Relaxed structures: BaTiO3

In BaTiO3, every Ba atom was replaced by Ca, Sr or Pb. Each began in the structure of BaTiO3, and the atoms and the lattice relaxed within its symmetry.

SrTiO3 (Pm-3m), held on the lattice of BaTiO3, relaxed in PBEsol (ABINIT):
{"group": "Pm-3m", "cell": {"a": 3.973}, "sites": [["O", "3d", 0, 0, 0.5], ["Sr", "1b", 0.5, 0.5, 0.5], ["Ti", "1a", 0, 0, 0]]}
